Relaxed structures: SnSiO4

In SnSiO4, every Sn atom was replaced by Ti, Ge or Pb. Each began in the structure of SnSiO4, and the atoms and the lattice relaxed within its symmetry.

SnSiO4 (I-4), relaxed in rSCAN (VASP):
{"group": "I-4", "cell": {"a": 5.251, "c": 7.761}, "sites": [["O", "8g", 0.1318, 0.2214, 0.1153], ["Si", "2a", 0, 0, 0], ["Sn", "2c", 0, 0.5, 0.25]]}

SnSiO4 (I-4), relaxed in mBEEF (VASP):
{"group": "I-4", "cell": {"a": 5.251, "c": 7.877}, "sites": [["O", "8g", 0.13, 0.2211, 0.114], ["Si", "2a", 0, 0, 0], ["Sn", "2c", 0, 0.5, 0.25]]}

SnSiO4 (I-4), relaxed in LDA+U (SIESTA):
{"group": "I-4", "cell": {"a": 5.066, "c": 7.433}, "sites": [["O", "8g", 0.1697, 0.2139, 0.117], ["Si", "2a", 0, 0, 0], ["Sn", "2c", 0, 0.5, 0.25]]}

TiSiO4 (I-4), relaxed in rSCAN (VASP):
{"group": "I-4", "cell": {"a": 5.579, "c": 7.889}, "sites": [["O", "8g", 0.0044, 0.7635, 0.1183], ["Si", "2a", 0, 0, 0], ["Ti", "2c", 0, 0.5, 0.25]]}

TiSiO4 (I-4), relaxed in mBEEF (VASP):
{"group": "I-4", "cell": {"a": 5.551, "c": 7.849}, "sites": [["O", "8g", 0.0038, 0.7628, 0.1186], ["Si", "2a", 0, 0, 0], ["Ti", "2c", 0, 0.5, 0.25]]}

TiSiO4 (I-4), relaxed in LDA+U (SIESTA):
{"group": "I-4", "cell": {"a": 5.59, "c": 7.906}, "sites": [["O", "8g", 0.0024, 0.7632, 0.1184], ["Si", "2a", 0, 0, 0], ["Ti", "2c", 0, 0.5, 0.25]]}

GeSiO4 (I-4), relaxed in PBEsol (Quantum ESPRESSO):
{"group": "I-4", "cell": {"a": 4.973, "c": 7.431}, "sites": [["Ge", "2c", 0, 0.5, 0.25], ["O", "8g", 0.1314, 0.2394, 0.1204], ["Si", "2a", 0, 0, 0]]}

GeSiO4 (I-4), relaxed in rSCAN (VASP):
{"group": "I-4", "cell": {"a": 4.973, "c": 7.457}, "sites": [["Ge", "2c", 0, 0.5, 0.25], ["O", "8g", 0.1307, 0.2379, 0.12], ["Si", "2a", 0, 0, 0]]}

GeSiO4 (I-4), relaxed in mBEEF (VASP):
{"group": "I-4", "cell": {"a": 4.973, "c": 7.493}, "sites": [["Ge", "2c", 0, 0.5, 0.25], ["O", "8g", 0.1225, 0.2399, 0.1204], ["Si", "2a", 0, 0, 0]]}

GeSiO4 (I-4), relaxed in LDA+U (SIESTA):
{"group": "I-4", "cell": {"a": 4.739, "c": 7.384}, "sites": [["Ge", "2c", 0, 0.5, 0.25], ["O", "8g", 0.1633, 0.2375, 0.1201], ["Si", "2a", 0, 0, 0]]}

PbSiO4 (I-4), relaxed in rSCAN (VASP):
{"group": "I-4", "cell": {"a": 5.36, "c": 7.444}, "sites": [["O", "8g", 0.1612, 0.2032, 0.1146], ["Pb", "2c", 0, 0.5, 0.25], ["Si", "2a", 0, 0, 0]]}

PbSiO4 (I-4), relaxed in mBEEF (VASP):
{"group": "I-4", "cell": {"a": 5.321, "c": 7.717}, "sites": [["O", "8g", 0.1525, 0.2084, 0.1127], ["Pb", "2c", 0, 0.5, 0.25], ["Si", "2a", 0, 0, 0]]}

GeSiO4 (I-4), held on the lattice of SnSiO4, relaxed in rSCAN (VASP):
{"group": "I-4", "cell": {"a": 5.251, "c": 7.761}, "sites": [["Ge", "2c", 0, 0.5, 0.25], ["O", "8g", 0.0815, 0.2402, 0.1196], ["Si", "2a", 0, 0, 0]]}

GeSiO4 (I-4), held on the lattice of SnSiO4, relaxed in mBEEF (VASP):
{"group": "I-4", "cell": {"a": 5.251, "c": 7.876}, "sites": [["Ge", "2c", 0, 0.5, 0.25], ["O", "8g", 0.0659, 0.242, 0.1199], ["Si", "2a", 0, 0, 0]]}

GeSiO4 (I-4), held on the lattice of SnSiO4, relaxed in LDA+U (SIESTA):
{"group": "I-4", "cell": {"a": 5.067, "c": 7.43}, "sites": [["Ge", "2c", 0, 0.5, 0.25], ["O", "8g", 0.1255, 0.2391, 0.1204], ["Si", "2a", 0, 0, 0]]}
